Orthorhombic BaMgY2O5 from first principles

The starting structure is a calculated one, made by putting other elements into a structure from the Materials Project or the Crystallography Open Database and relaxing it with the learned potential PET-OMat.

HSE06: hybrid DFT (VASP), gave the structure
r2SCAN: meta-GGA DFT (VASP), relaxed for itself
SevenNet-0: machine-learned potential, relaxed for itself
TPSS: meta-GGA DFT (VASP), at the HSE06 geometry

Computing times, on virtual CPUs of a shared Intel Xeon server
Method | k-points | One run
HSE06 (VASP) | 4×4×4 | 16 min on 16 CPUs
r2SCAN (VASP) | 7×7×7 | 4.6 min on 2 CPUs
TPSS (VASP) | 7×7×7 | 9.9 min on 1 CPU
mBEEF (VASP) | 7×7×7 | 8.1 min on 1 CPU
HSE12 (VASP) | 4×4×4 | 15 min on 16 CPUs
SevenNet-0 | n/a | under 1 s on 1 CPU
One run is the wall time to compute the 9-atom cell from scratch, at fixed geometry with those k-points, plus any analysis of its bands, orbitals and charges, which differs between methods. Semilocal runs correct the energies, forces and stresses of HSE06 (VASP) and HSE12 (VASP) for a coarse k-mesh, and a single run's time leaves them out.

The HSE06 k-mesh is coarse, which can put its gap about 0.05 eV off.

Orthorhombic, Immm (No. 71), with a = 3.762 Å, b = 5.763 Å, c = 11.334 Å
O 2d (0, 1/2, 0), 8l (0, 0.240, 0.3510)
Mg 2c (0, 0, 1/2)
Y 4j (0, 1/2, 0.2046)
Ba 2a (0, 0, 0)

Y has 7 O at 2.24 to 2.42 Å; Mg has 6 O at 1.88 to 2.18 Å.

Band gap (eV): HSE06 gives 4.51, r2SCAN gives 3.48, TPSS gives 3.07
Formation energy (eV/atom): HSE06 gives −3.313, r2SCAN gives −3.492, SevenNet-0 gives −3.148
Volume per atom (Å³): HSE06 gives 13.65, r2SCAN gives 13.74, SevenNet-0 gives 14.22
Bulk modulus (GPa): SevenNet-0 gives 123
Harmonic-mean electron mass (m_e): r2SCAN gives 0.732, TPSS gives 0.705
Shear modulus (GPa): SevenNet-0 gives 68
Debye temperature from elasticity (K): SevenNet-0 gives 484
Highest TO phonon at Γ (cm⁻¹): SevenNet-0 gives 780

In HSE06 the gap is direct; the valence edge is mainly O p; the conduction edge is mainly Y d and Ba d.

At 0 K, PBEsol in the program VASP finds no imaginary vibration at the zone centre.